Relaxed structures: GeN2

The amount of F in GeN2 was varied, by putting it in place of one N atom in cells of 48, 24 and 12 atoms. In each cell the atoms and the lattice relaxed.

F substituting for N in GeN2 (Pa-3), 3.12% F, relaxed in HSE06:
{"group": "R3", "cell": {"a": 13.191, "c": 8.125}, "sites": [["F", "3a", 0, 0, 0.3528], ["Ge", "3a", 0, 0, 0.9997], ["Ge", "9b", 0.0001, 0.5, 0.0013], ["Ge", "9b", 0.079, 0.1587, 0.6685], ["Ge", "9b", 0.0838, 0.4152, 0.6663], ["Ge", "9b", 0.0841, 0.6691, 0.668], ["Ge", "9b", 0.1777, 0.0883, 0.327], ["N", "3a", 0, 0, 0.6304], ["N", "9b", 0.004, 0.5018, 0.5874], ["N", "9b", 0.004, 0.5019, 0.4104], ["N", "9b", 0.0237, 0.1384, 0.1374], ["N", "9b", 0.025, 0.6376, 0.1369], ["N", "9b", 0.0284, 0.2176, 0.4699], ["N", "9b", 0.0539, 0.8577, 0.1981], ["N", "9b", 0.0551, 0.3579, 0.1953], ["N", "9b", 0.1413, 0.116, 0.8708], ["N", "9b", 0.1443, 0.6971, 0.1937], ["N", "9b", 0.1902, 0.4678, 0.4747]]}

F substituting for N in GeN2 (Pa-3), 3.12% F, relaxed in PBEsol:
{"group": "R3", "cell": {"a": 13.271, "c": 8.172}, "sites": [["F", "3a", 0, 0, 0.3526], ["Ge", "3a", 0, 0, 0.9996], ["Ge", "9b", 0.0001, 0.5, 0.0014], ["Ge", "9b", 0.079, 0.1586, 0.6683], ["Ge", "9b", 0.0838, 0.4152, 0.6663], ["Ge", "9b", 0.0841, 0.6691, 0.6681], ["Ge", "9b", 0.1777, 0.0883, 0.3271], ["N", "3a", 0, 0, 0.6296], ["N", "9b", 0.004, 0.5018, 0.411], ["N", "9b", 0.0041, 0.5018, 0.5869], ["N", "9b", 0.0241, 0.1387, 0.1374], ["N", "9b", 0.0253, 0.6378, 0.1373], ["N", "9b", 0.0283, 0.2179, 0.4704], ["N", "9b", 0.0543, 0.8581, 0.1978], ["N", "9b", 0.0553, 0.3583, 0.1952], ["N", "9b", 0.1416, 0.1159, 0.8703], ["N", "9b", 0.1438, 0.6968, 0.1937], ["N", "9b", 0.1906, 0.4681, 0.4749]]}

F substituting for N in GeN2 (Pa-3), 3.12% F, relaxed in r2SCAN:
{"group": "R3", "cell": {"a": 13.25, "c": 8.163}, "sites": [["F", "3a", 0, 0, 0.3526], ["Ge", "3a", 0, 0, 0], ["Ge", "9b", 0.0002, 0.5, 0.0013], ["Ge", "9b", 0.0789, 0.1584, 0.6685], ["Ge", "9b", 0.0838, 0.4151, 0.6662], ["Ge", "9b", 0.084, 0.6691, 0.6679], ["Ge", "9b", 0.1776, 0.0883, 0.3271], ["N", "3a", 0, 0, 0.6301], ["N", "9b", 0.0039, 0.5017, 0.588], ["N", "9b", 0.0039, 0.5018, 0.4099], ["N", "9b", 0.0233, 0.1382, 0.1371], ["N", "9b", 0.0246, 0.6374, 0.1368], ["N", "9b", 0.0287, 0.2174, 0.4698], ["N", "9b", 0.0538, 0.8573, 0.1982], ["N", "9b", 0.055, 0.3576, 0.1955], ["N", "9b", 0.1412, 0.1162, 0.8708], ["N", "9b", 0.1447, 0.6972, 0.194], ["N", "9b", 0.1898, 0.4677, 0.4745]]}

F substituting for N in GeN2 (Pa-3), 6.25% F, relaxed in HSE06:
{"group": "R3", "cell": {"a": 6.604, "c": 16.355}, "sites": [["F", "3a", 0, 0, 0.8208], ["Ge", "3a", 0, 0, 0.4998], ["Ge", "3a", 0, 0, 0.9982], ["Ge", "9b", 0.1734, 0.3474, 0.3331], ["Ge", "9b", 0.1735, 0.3499, 0.8357], ["N", "3a", 0, 0, 0.2094], ["N", "3a", 0, 0, 0.2975], ["N", "3a", 0, 0, 0.6839], ["N", "9b", 0.047, 0.776, 0.0694], ["N", "9b", 0.0511, 0.7693, 0.5644], ["N", "9b", 0.1034, 0.3901, 0.0981], ["N", "9b", 0.1068, 0.3932, 0.5961]]}

F substituting for N in GeN2 (Pa-3), 6.25% F, relaxed in PBEsol:
{"group": "R3", "cell": {"a": 6.646, "c": 16.447}, "sites": [["F", "3a", 0, 0, 0.8207], ["Ge", "3a", 0, 0, 0.4998], ["Ge", "3a", 0, 0, 0.9982], ["Ge", "9b", 0.1734, 0.3475, 0.3332], ["Ge", "9b", 0.1735, 0.3498, 0.8357], ["N", "3a", 0, 0, 0.2098], ["N", "3a", 0, 0, 0.2973], ["N", "3a", 0, 0, 0.6841], ["N", "9b", 0.0481, 0.7764, 0.0694], ["N", "9b", 0.0512, 0.6148, 0.2313], ["N", "9b", 0.1041, 0.39, 0.0978], ["N", "9b", 0.1071, 0.3924, 0.596]]}

F substituting for N in GeN2 (Pa-3), 6.25% F, relaxed in r2SCAN:
{"group": "R3", "cell": {"a": 6.633, "c": 16.435}, "sites": [["F", "3a", 0, 0, 0.8209], ["Ge", "3a", 0, 0, 0.4996], ["Ge", "3a", 0, 0, 0.9983], ["Ge", "9b", 0.1734, 0.3497, 0.8358], ["Ge", "9b", 0.1736, 0.3479, 0.3331], ["N", "3a", 0, 0, 0.2091], ["N", "3a", 0, 0, 0.2977], ["N", "3a", 0, 0, 0.684], ["N", "9b", 0.0462, 0.7754, 0.0693], ["N", "9b", 0.0504, 0.7691, 0.5644], ["N", "9b", 0.103, 0.3906, 0.0981], ["N", "9b", 0.1063, 0.3933, 0.5962]]}

F substituting for N in GeN2 (Pa-3), 12.5% F, relaxed in HSE06:
{"group": "R3", "cell": {"a": 6.635, "c": 8.265}, "sites": [["F", "3a", 0, 0, 0.3527], ["Ge", "3a", 0, 0, 0.0039], ["Ge", "9b", 0.1787, 0.8196, 0.3295], ["N", "3a", 0, 0, 0.6242], ["N", "9b", 0.0505, 0.2795, 0.8689], ["N", "9b", 0.1026, 0.7123, 0.8079]]}

F substituting for N in GeN2 (Pa-3), 12.5% F, relaxed in PBEsol:
{"group": "R3", "cell": {"a": 6.678, "c": 8.312}, "sites": [["F", "3a", 0, 0, 0.3524], ["Ge", "3a", 0, 0, 0.0043], ["Ge", "9b", 0.1787, 0.8196, 0.3296], ["N", "3a", 0, 0, 0.6233], ["N", "9b", 0.0514, 0.28, 0.8685], ["N", "9b", 0.1032, 0.7135, 0.8086]]}

F substituting for N in GeN2 (Pa-3), 12.5% F, relaxed in r2SCAN:
{"group": "R3", "cell": {"a": 6.662, "c": 8.31}, "sites": [["F", "3a", 0, 0, 0.3526], ["Ge", "3a", 0, 0, 0.0044], ["Ge", "9b", 0.1788, 0.8195, 0.3294], ["N", "3a", 0, 0, 0.6241], ["N", "9b", 0.0496, 0.2791, 0.869], ["N", "9b", 0.1021, 0.7115, 0.8079]]}
